Magnetic moments of HfTiVCo9 (R3m)

The starting structure is that of ZrTi2Ni9 (R3m), with the Ti on one of its sites replaced by V, Zr replaced by Hf, and Ni replaced by Co.

VASP relaxed the atoms and the lattice in PBE, with PBE PAW potentials (Ti_pv, V_pv, Co, Hf_pv), a 520 eV cutoff, Gaussian smearing of 0.1 eV and 6×6×6 k-points along the computed cell's own vectors. The spins are collinear and spin–orbit coupling is left out, so no moment has an orbital part. An atom's moment is the part within a sphere round it, so the atoms' moments needn't add up to the cell's. In a test, such moments on V to Ni lay typically 0.2 to 0.4 μB from measured ordered moments. In a test, a search of spin orders like the one below ended with antiparallel spins for three in four known antiferromagnets, and with parallel ones for seven in eight ferromagnets.

Computing times, on virtual CPUs of a shared server
Method | k-points | Work | Runs | Total CPU time
PBE (VASP) | 6×6×6 | 1 cell of 12 atoms, relaxed | 8 | 19 h
A total includes any relaxation, mostly from another method's geometry, and further runs for band edges, spin states, other properties or references, whose cells and meshes can differ.

The PBE formation energy is against the pure elements, each relaxed by the same method, and has no fitted corrections. In a test on known compounds, such values lay typically 0.05 eV per atom from measured enthalpies, and over 0.18 in one case of ten. It doesn't show whether the crystal is stable against other compounds.

The crystal is trigonal (R3m). Its 12-atom cell in fractional coordinates:
a, b, c = 5.137, 5.137, 6.915 Å; α, β, γ = 111.8°, 111.8°, 60°
Ti 0.7846 0.7846 0.3537
V 0.9956 0.9956 0.9869
Co 0.5089 0.5089 0.0083
Co 0.5089 0.9906 0.0083
Co 0.9906 0.5089 0.0083
Co 0.762 0.2783 0.3185
Co 0.2783 0.2783 0.3185
Co 0.2783 0.762 0.3185
Co 0.2365 0.7177 0.6719
Co 0.7177 0.7177 0.6719
Co 0.7177 0.2365 0.6719
Hf 0.2211 0.2211 0.6634

Spin moments in μB, in the same order of atoms:
PBE: −0.40 −0.90 1.15 1.15 1.15 1.07 1.07 1.07 0.85 0.85 0.85 −0.21

Property | Method and value
Net spin moment of the 12-atom cell | PBE gives 7.44 μB
Formation energy | PBE gives −0.196 eV/atom
Volume | PBE gives 11.90 Å³ per atom

In PBE the state given has antiparallel spins that don't cancel, and no gap or one of under 0.1 eV. Its spins started with sizes of 2.5 μB on V and 2.5 μB on Co. The crystal was first relaxed from a start with parallel spins, and two other patterns of signs were then tried at that geometry. The first state is the one given. The nearest other had antiparallel spins that cancel, and lay 17 meV per atom of Co or V above it. An order that wasn't tried may lie lower. The relaxation kept the symmetry of the atoms and their starting spins. Any distortions of under 0.02 Å were then averaged out.